Relaxed structures: AuAlHf2O6

In AuAlHf2O6 at 5 GPa, every Hf atom was replaced by V, Zr or Sn. Each began in the structure of AuAlHf2O6, and the atoms and the lattice relaxed at 5 GPa within its symmetry.

AuAlHf2O6 (Pmm2), at 5 GPa, relaxed in PBEsol (GPAW):
{"group": "Pmm2", "cell": {"a": 3.531, "b": 8.92, "c": 4.031}, "sites": [["Al", "1b", 0, 0.5, 0.697], ["Au", "1a", 0, 0, 0.9349], ["Hf", "2h", 0.5, 0.2228, 0.465], ["O", "1c", 0.5, 0, 0.464], ["O", "1d", 0.5, 0.5, 0.7806], ["O", "2g", 0, 0.3343, 0.4404], ["O", "2h", 0.5, 0.1984, 0.9661]]}

AuAlV2O6 (Pmm2), at 5 GPa, relaxed in PBEsol (GPAW):
{"group": "Pmm2", "cell": {"a": 3.531, "b": 8.36, "c": 3.709}, "sites": [["Al", "1b", 0, 0.5, 0.6404], ["Au", "1a", 0, 0, 0.9704], ["O", "1c", 0.5, 0, 0.4733], ["O", "1d", 0.5, 0.5, 0.6872], ["O", "2g", 0, 0.3028, 0.4546], ["O", "2h", 0.5, 0.2154, 0.9799], ["V", "2h", 0.5, 0.2184, 0.4896]]}

AuAlZr2O6 (Pmm2), at 5 GPa, relaxed in PBEsol (GPAW):
{"group": "Pmm2", "cell": {"a": 3.533, "b": 8.919, "c": 4.028}, "sites": [["Al", "1b", 0, 0.5, 0.7007], ["Au", "1a", 0, 0, 0.9257], ["O", "1c", 0.5, 0, 0.464], ["O", "1d", 0.5, 0.5, 0.7879], ["O", "2g", 0, 0.3352, 0.4411], ["O", "2h", 0.5, 0.1954, 0.9661], ["Zr", "2h", 0.5, 0.2229, 0.4634]]}
